Trigonal SrNiAuCd from first principles

SrNiAuCd was built from SrNiCuZn (R3m) by replacing Cu by Au, then replacing Zn by Cd.

Method
Our DFT code relaxed the cell in r2SCAN, with our DFT code's soft PAW datasets, plane waves to 500 eV, Gaussian smearing of 0.1 eV. A copy was also relaxed with the hybrid HSE06 (our DFT code), PBEsol (our DFT code) and the machine-learned potential MACE-MPA-0.

Computing times, on virtual CPUs of a shared AMD EPYC server
Method | k-points | One run
r2SCAN (our DFT code) | 11×11×11 | 1.9 min on 1 CPU
r2SCAN (GPAW) | 11×11×11 | not given
PBEsol (our DFT code) | 11×11×11 | 54 s on 1 CPU
SCAN (VASP) | 11×11×11 | not given
OFR2 (VASP) | 11×11×11 | not given
HSE06 (our DFT code) | 9×9×9 | 60 s on 8 CPUs
HSE12 (our DFT code) | 9×9×9 | 62 s on 8 CPUs
MACE-MPA-0 | n/a | under 1 s on 1 CPU
PBEsol+DMFT (w2dynamics) | 10×10×10 | not given
One run is the wall time to compute the 4-atom cell from scratch, at fixed geometry with those k-points, plus any analysis of its bands, orbitals and charges, which differs between methods. DMFT's k-points and times are for primitive cells, which can have fewer atoms, and one run covers its bands and all the iterations of its loop.

The properties listed below are for a state with no moment on Ni. The Fermi velocity is from interpolated bands, which at times puts it 10 to 20% too low. HSE06 tends to make a metal's bands too wide and its moments too large, so a GGA is often nearer to measurement. The density of states is a broadened average over interpolated bands, and can be 20% or more from the value at the Fermi level itself.

Properties
Formation energy (eV/atom): r2SCAN gives −0.298, HSE06 gives −0.273, PBEsol gives −0.266, MACE-MPA-0 gives −0.287
Volume per atom (Å³): r2SCAN gives 23.44, HSE06 gives 23.79, PBEsol gives 22.79, MACE-MPA-0 gives 24.25
Bulk modulus (GPa): HSE06 gives 48, PBEsol gives 53, MACE-MPA-0 gives 47
Density of states at E_F (states/eV per atom): r2SCAN gives 0.46, HSE06 gives 0.40, PBEsol gives 0.50
Shear modulus (GPa): PBEsol gives 23, MACE-MPA-0 gives 19
Debye temperature from elasticity (K): PBEsol gives 194, MACE-MPA-0 gives 182
Highest phonon at Γ (cm⁻¹): r2SCAN gives 190, HSE06 gives 180, PBEsol gives 197, MACE-MPA-0 gives 162
Mean Fermi velocity (10⁵ m/s): r2SCAN gives 5.6, HSE06 gives 7.1, PBEsol gives 5.4

It has no band gap in r2SCAN. It has none in HSE06 or HSE12 either. Dynamical mean-field theory (PBEsol+DMFT in w2dynamics; U = 8.5 eV and J = 0.93 eV on Ni d) describes the paramagnet at 600 K. Such results depend on U and J. The paramagnet is a Fermi liquid. It has a mass enhancement of 1.3 and no large unscreened d moment.

Stability
At 0 K, r2SCAN finds no imaginary vibration at the zone centre.

Structure
The crystal is trigonal (R3m). Its primitive cell in extended XYZ format, in Å:
4
Lattice="2.2702 3.9321 0 -2.2702 3.9321 0 0 -2.6214 5.2525" pbc="T T T"
Ni 0 5.243 2.318
Au 0 0 3.166
Cd 0 2.621 2.356
Sr 0 5.243 5.25